Relaxed structures: In4AlAs5

One point defect at a time was put into In4AlAs5: As vacancy (site 1 of 5); As vacancy (site 3 of 5); As-on-In antisite (site 3 of 4). The perfect cell has 30 atoms. Its lattice was held, and the atoms relaxed.

A neutral As vacancy (site 1 of 5) in In4AlAs5 (Cm), 30-atom cell, spin-polarized, relaxed in PBE (VASP):
29
Lattice="6.469 -3.7349 0 6.469 3.7349 0 -2.1563 1.245 17.6009" pbc="T T T"
In 0.273 -0.158 1.702
In 4.433 -0.081 2.696
In 8.756 -0.064 2.696
As 6.598 -1.52 3.298
As 4.615 2.516 3.298
As 2.153 -1.243 3.407
In 6.523 -1.352 6.008
In 4.432 2.496 6.008
In 2.161 -1.248 6.095
As 4.338 -2.504 7.027
As 6.509 1.16 7.005
As 2.249 1.253 7.005
In 4.29 -2.477 9.726
In 6.461 1.219 9.698
In 2.174 1.265 9.698
As -0.007 0.004 10.623
As 4.306 0.018 10.71
As 8.607 -0.003 10.71
In -0.091 0.053 13.3
In 8.521 -0.03 13.41
In 4.286 0.105 13.41
As 2.1 -1.212 14.232
As 6.348 -1.251 14.422
As 4.258 2.597 14.422
Al 1.556 -0.898 16.568
Al 6.458 -1.194 16.931
Al 4.263 2.474 16.931
As 2.103 1.299 17.576
As 6.395 1.264 17.576

A neutral As vacancy (site 3 of 5) in In4AlAs5 (Cm), 30-atom cell, relaxed in PBE (VASP):
29
Lattice="6.469 -3.7349 0 6.469 3.7349 0 -2.1563 1.245 17.6009" pbc="T T T"
In -0.014 0.008 2.534
In 4.31 0.008 2.513
In 8.617 -0.001 2.513
As 2.156 -1.245 3.459
As 6.461 -1.23 3.48
As 4.296 2.489 3.48
In 6.455 -1.265 6.191
In 2.159 -1.247 6.167
In 4.323 2.512 6.191
As 2.141 1.23 7.128
As 6.474 1.266 7.128
As 4.324 -2.496 7.181
In 4.659 -2.69 9.927
In 1.928 1.058 9.853
In 6.517 1.536 9.853
As 4.344 -0.002 10.572
As 8.643 -0.026 10.572
In -0.026 0.015 13.144
In 4.296 0.017 13.219
In 8.602 0.006 13.219
As 2.127 -1.228 14.148
As 6.447 -1.245 14.161
As 4.302 2.509 14.161
Al 6.461 -1.27 16.664
Al 2.127 -1.228 16.656
Al 4.33 2.51 16.664
As 4.295 -2.48 17.407
As 6.462 1.232 17.392
As 2.164 1.257 17.392

A neutral As-on-In antisite (site 3 of 4) in In4AlAs5 (Cm), 30-atom cell, spin-polarized, relaxed in PBE (VASP):
30
Lattice="6.469 -3.7349 0 6.469 3.7349 0 -2.1563 1.245 17.6009" pbc="T T T"
In 4.311 0.009 2.507
In 8.628 -0.001 2.505
In 6.461 3.732 2.507
As 2.155 -1.244 3.431
As 6.467 -1.244 3.431
As 4.306 2.494 3.467
In 6.47 -1.243 6.091
As 4.311 2.491 6.136
In 8.624 2.489 6.091
As 10.78 1.21 7.051
As 2.186 1.264 7.051
As 6.438 1.263 7.056
In 6.463 1.249 9.743
In 10.785 1.227 9.738
In 2.173 1.251 9.738
As 0.014 0.004 10.649
As 4.316 -0.014 10.649
As 8.622 0.002 10.655
In -0.002 0.002 13.323
In 4.31 0.001 13.323
In 8.624 0.001 13.327
As 2.153 -1.242 14.243
As 6.465 -1.244 14.243
As 4.312 2.491 14.243
Al 2.158 -1.246 16.718
Al 6.47 -1.246 16.718
Al 4.313 2.49 16.717
As 4.314 -2.491 17.422
As 2.158 1.245 17.422
As 6.471 1.244 17.417
